Relaxed structures: SnSi4C3Ge2

Films of SnSi4C3Ge2 with (11-20) faces were cut to different thicknesses. Each has the bulk's composition, and bare surfaces. Indices refer to the conventional cell of the ordered crystal (R3m). The in-plane lattice was held at the bulk's, and all atoms relaxed.

SnSi4C3Ge2 (R3m), relaxed in PBE:
{"group": "R3m", "cell": {"a": 3.504, "c": 44.36}, "sites": [["C", "3a", 0, 0, 0.2061], ["C", "3a", 0, 0, 0.5943], ["C", "3a", 0, 0, 0.9957], ["Ge", "3a", 0, 0, 0.3948], ["Ge", "3a", 0, 0, 0.8056], ["Si", "3a", 0, 0, 0.1632], ["Si", "3a", 0, 0, 0.3407], ["Si", "3a", 0, 0, 0.5522], ["Si", "3a", 0, 0, 0.7522], ["Sn", "3a", 0, 0, 0.9452]]}

The (11-20) surface of SnSi4C3Ge2 (R3m), 3.5 Å film, relaxed in PBE:
20
Lattice="14.9257 0.0054 0 -0.8248 6.0131 0 0 0 14.7544" pbc="T T F"
Ge 11.902 1.34 5.929
Ge 8.52 2.976 5.9
C 2.68 5.215 6.647
Si 10.623 3.008 7.064
Si 13.938 1.553 7.176
Si 4.367 5.446 7.22
Si 7.659 1.288 7.327
C -0.319 3.183 7.303
Sn 1.738 3.517 7.3
C 5.87 1.062 7.35
C 5.458 4.069 7.404
Si 7.246 4.294 7.428
C 0.094 0.177 7.451
Sn 2.151 0.511 7.454
Si 4.779 2.439 7.535
Si 13.526 4.559 7.579
Si 10.211 6.014 7.691
C 3.093 2.209 8.107
Ge 11.49 4.347 8.826
Ge 8.107 5.982 8.855

The (11-20) surface of SnSi4C3Ge2 (R3m), 5.3 Å film, relaxed in PBE:
30
Lattice="14.9257 0.0054 0 -0.8248 6.0131 0 0 0 16.5088" pbc="T T F"
Ge 12.038 0.866 5.812
Ge 7.893 4.487 5.863
Sn 1.924 3.374 6.497
Si 10.273 4.768 6.627
C 2.598 5.429 6.553
Si 7.493 2.284 6.897
Si 14.198 1.067 6.961
Si 4.308 5.761 6.954
C 5.813 1.495 7.419
C -0.145 2.793 7.483
Sn 2.392 0.326 8.254
Ge 8.935 0.895 8.254
Si 11.373 0.999 8.254
C 2.876 2.429 8.254
Si 4.653 2.748 8.254
Ge 11.427 3.46 8.254
Si 13.724 4.136 8.254
C 5.174 4.59 8.254
Si 7.08 4.598 8.254
C -0.722 5.95 8.254
C -0.145 2.793 9.026
C 5.813 1.495 9.09
Si 14.198 1.067 9.547
Si 7.493 2.284 9.612
Si 4.308 5.761 9.555
Si 10.273 4.768 9.882
Sn 1.924 3.374 10.012
C 2.598 5.429 9.956
Ge 7.893 4.487 10.645
Ge 12.038 0.866 10.697

The (11-20) surface of SnSi4C3Ge2 (R3m), 7.0 Å film, relaxed in PBE:
40
Lattice="14.9257 0.0054 0 -0.8248 6.0131 0 0 0 18.2633" pbc="T T F"
Ge 12.181 0.843 5.617
Ge 7.947 4.41 5.691
Si 10.337 4.849 6.521
C 2.589 5.5 6.557
Si 7.341 2.278 6.716
Sn 1.905 3.488 6.71
Si 14.199 1.169 7.035
C -0.136 2.902 6.954
C 5.676 1.605 7.051
Si 4.279 5.849 7.093
Si 11.102 1.069 7.946
Ge 11.551 3.494 8.137
Si 7.078 4.713 8.057
Sn 2.305 0.372 8.185
Ge 8.683 0.974 8.188
Si 13.963 3.953 8.238
C 5.167 4.636 8.241
C 2.924 2.436 8.301
Si 4.781 2.66 8.303
C -0.737 5.987 8.27
Si 14.375 0.947 10.025
C 5.58 1.629 10.022
C -0.324 2.981 9.993
C 2.512 5.443 9.962
Si 4.369 5.666 9.96
Ge 11.964 0.487 10.126
Sn 1.892 3.379 10.078
Ge 8.27 3.981 10.075
Si 7.49 1.706 10.206
Si 10.689 4.075 10.317
Si 4.691 2.843 11.17
Si 13.786 4.175 11.228
C 5.263 4.612 11.212
C -0.549 5.909 11.309
Si 6.929 5.285 11.548
Sn 2.317 0.482 11.553
Si 10.749 1.842 11.742
C 3.001 2.493 11.706
Ge 8.359 1.404 12.572
Ge 11.768 3.85 12.647
